Computed properties of Co4Hf2SiGe3 (Amm2)

Co4Hf2SiGe3 was modelled from Co2HfSi2 (I4/mmm) by replacing 75% of the Si by Ge in an ordered pattern.

The geometry is from r2SCAN (our DFT code, 500 eV cutoff) under symmetry constraints. Single-point runs followed with the hybrid HISS+SOC (our DFT code). Values from the hybrid HSE06 (our DFT code) and PBEsol (our DFT code) follow a separate relaxation.

Computing times, on virtual CPUs of a shared AMD EPYC server
Method | k-points | One run
r2SCAN (our DFT code) | 7×6×7 | 2.7 min on 1 CPU
r2SCAN (VASP) | 7×6×7 | not given
PBEsol (our DFT code) | 7×6×7 | 1.8 min on 1 CPU
r2SCAN (our DFT code, second run) | 7×6×7 | 1.9 min on 1 CPU
HISS+SOC (our DFT code) | 7×6×7 | 13 min on 16 CPUs
HSE06 (our DFT code) | 7×6×7 | 3.9 min on 8 CPUs
One run is the wall time to compute the 10-atom cell from scratch, at fixed geometry with those k-points, plus any analysis of its bands, orbitals and charges, which differs between methods.

The properties listed below are for a state with no moment on Co. HSE06 tends to make a metal's bands too wide and its moments too large, so a GGA is often nearer to measurement. HISS+SOC tends to make a metal's bands too wide and its moments too large, so a GGA is often nearer to measurement. HISS is a doubly range-separated hybrid on PBE, with exact exchange only at middle range. The density of states is a broadened average over interpolated bands, and can be 20% or more from the value at the Fermi level itself.

The crystal is orthorhombic (Amm2). Its primitive cell in POSCAR format:
Co4Hf2SiGe3
1.0
3.757 3.757 0
3.7586 -3.7586 0
-1.8785 -1.8785 -4.9172
Ge Si Co Hf
3 1 4 2
Direct
0.6162 0 0.2325
0.1235 0.5 0.247
0.8793 0.5 0.7587
0.3751 0 0.7502
0.5017 0.2452 0.5067
0.005 0.7548 0.5067
0.005 0.2452 0.5067
0.5017 0.7548 0.5067
0.9976 0 0.9953
0.4949 0.5 0.9897

At 0 K, the machine-learned potential SevenNet-l3i5 finds no imaginary vibration in a supercell of 80 atoms.

Property | Method and value
Formation energy (eV/atom) | r2SCAN gives −0.429, HSE06 gives −0.349, PBEsol gives −0.571
Volume per atom (Å³) | r2SCAN gives 13.89, HSE06 gives 13.80, PBEsol gives 13.75
Density of states within 0.4 eV of E_F (states/eV per atom) | r2SCAN gives 0.56, HSE06 gives 0.32, PBEsol gives 0.65, HISS+SOC gives 0.29

It has no band gap in r2SCAN. It has none in HISS+SOC or HSE06 either. N12 in the program VASP disagrees on the formation energy, giving −0.745 eV/atom.